Hexagonal Sr2Pd6Cu3Ag from first principles

Sr2Pd6Cu3Ag was modelled from SrPd3Au2 (P6/mmm) by replacing Au by Cu, then replacing 25% of the Cu by Ag in an ordered pattern.

The geometry is from r2SCAN (VASP, 500 eV cutoff) under symmetry constraints. Values from PBEsol (VASP), the machine-learned potential MACE-MPA-0 and BEEF-vdW (VASP) follow a separate relaxation.

Computing times, on virtual CPUs of a shared Intel Xeon server
Method | k-points | One run
r2SCAN (VASP) | 7×7×4 | not given
r2SCAN (GPAW) | 7×7×4 | 4.6 min on 8 CPUs
PBEsol (VASP) | 7×7×4 | not given
BEEF-vdW (VASP) | 7×7×4 | not given
MACE-MPA-0 | n/a | under 1 s on 1 CPU
One run is the wall time to compute the 12-atom cell from scratch, at fixed geometry with those k-points, plus any analysis of its bands, orbitals and charges, which differs between methods.

BEEF-vdW is a GGA with nonlocal correlation for dispersion forces, fitted with surface chemistry in mind. The density of states is a broadened average over interpolated bands, and can be 20% or more from the value at the Fermi level itself.

data_Sr2Pd6Cu3Ag
_symmetry_space_group_name_H-M 'P-6m2'
_symmetry_Int_Tables_number 187
_cell_length_a 5.48
_cell_length_b 5.48
_cell_length_c 8.342
_cell_angle_alpha 90
_cell_angle_beta 90
_cell_angle_gamma 120
loop_
_atom_site_label
_atom_site_fract_x
_atom_site_fract_y
_atom_site_fract_z
Sr1 0 0 0
Sr2 0 0 0.5
Pd1 0.5019 0.0037 0.2582
Ag1 0.3333 0.6667 0
Cu1 0.3333 0.6667 0.5
Cu2 0.6667 0.3333 0
Cu3 0.6667 0.3333 0.5

At 0 K, MACE-MPA-0 finds a vibration that is very soft or unstable. Its r2SCAN energy of mixing from SrPd3Cu2 and SrPd3Ag2 in the P6/mmm structure is +11 meV/atom.

Formation energy (eV/atom): r2SCAN gives −0.379, PBEsol gives −0.331, MACE-MPA-0 gives −0.366, BEEF-vdW gives −0.381
Volume per atom (Å³): r2SCAN gives 18.08, PBEsol gives 17.58, MACE-MPA-0 gives 18.69, BEEF-vdW gives 19.18
Bulk modulus (GPa): MACE-MPA-0 gives 87
Density of states within 0.4 eV of E_F (states/eV per atom): r2SCAN gives 0.43, PBEsol gives 0.49, BEEF-vdW gives 0.45

It has no band gap in r2SCAN, and the states at the Fermi level are mainly Pd d.